Cubic LiNbFeSn from first principles

The starting structure is a calculated one from the Open Quantum Materials Database.

How was it computed?
Structure relaxed by HSE06 in the program VASP. Also run on that structure: MGGAC (VASP). Relaxed separately: r2SCAN (VASP) and the machine-learned potential PET-OMat-S.

Computing times, on virtual CPUs of a shared Intel Xeon server
Method | k-points | One run
HSE06 (VASP) | 4×4×4 | not given
r2SCAN (VASP) | 9×9×9 | not given
MGGAC (VASP) | 9×9×9 | not given
MS2 (GPAW) | 9×9×9 | 1.7 min on 2 CPUs
r2SCANh (VASP) | 5×5×5 | not given
PET-OMat-S | n/a | under 1 s on 1 CPU
PBEsol+DMFT (w2dynamics) | 14×14×14 | not given
One run is the wall time to compute the 4-atom cell from scratch, at fixed geometry with those k-points, plus any analysis of its bands, orbitals and charges, which differs between methods. Semilocal runs correct the energies, forces and stresses of HSE06 (VASP) for a coarse k-mesh, and a single run's time leaves them out. DMFT's k-points and times are for primitive cells, which can have fewer atoms, and one run covers its bands and all the iterations of its loop.

The properties listed below are for a state with no moment on Fe. MGGAC is a meta-GGA whose exchange comes from a model hole and depends on the kinetic energy density alone. The HSE06 k-mesh is coarse, which can put its gap about 0.05 eV off.

Where are the atoms?
Cubic, F-43m (No. 216), with a = 6.074 Å
Li 4a (0, 0, 0)
Fe 4b (0, 0, 1/2)
Nb 4c (1/4, 1/4, 1/4)
Sn 4d (1/4, 1/4, 3/4)

What does the calculation predict?
Property | Method and value
Band gap (eV) | HSE06 gives 1.23, r2SCAN gives 0.83, MGGAC gives 0.89
Formation energy (eV/atom) | HSE06 gives 0.087, r2SCAN gives −0.124, PET-OMat-S gives −0.214
Volume per atom (Å³) | HSE06 gives 14.01, r2SCAN gives 14.33, PET-OMat-S gives 14.63
Bulk modulus (GPa) | PET-OMat-S gives 139
Harmonic-mean electron mass (m_e) | r2SCAN gives 0.427, MGGAC gives 0.443
Harmonic-mean hole mass (m_e) | r2SCAN gives 0.86, MGGAC gives 0.82
Shear modulus (GPa) | PET-OMat-S gives 71
Debye temperature from elasticity (K) | PET-OMat-S gives 410
Highest TO phonon at Γ (cm⁻¹) | PET-OMat-S gives 437

In HSE06 the gap is indirect; the valence edge is mainly Fe d; the conduction edge is mainly Nb d. Dynamical mean-field theory (PBEsol+DMFT in w2dynamics; U = 6.6 eV and J = 0.82 eV on Fe d; U = 3 eV and J = 0.48 eV on Nb d) describes the paramagnet at 600 K. Such results depend on U and J, and a gap is typically 0.6 eV off. The paramagnet is an insulator, whose states are 87% Fe and Nb d just below the gap and 93% just above. It has a gap of about 0.6 eV and no large unscreened d moment.

What is known of its stability?
At 0 K, PBEsol in the program GPAW finds no imaginary vibration at the zone centre. In HSE06 it is unstable against its elements.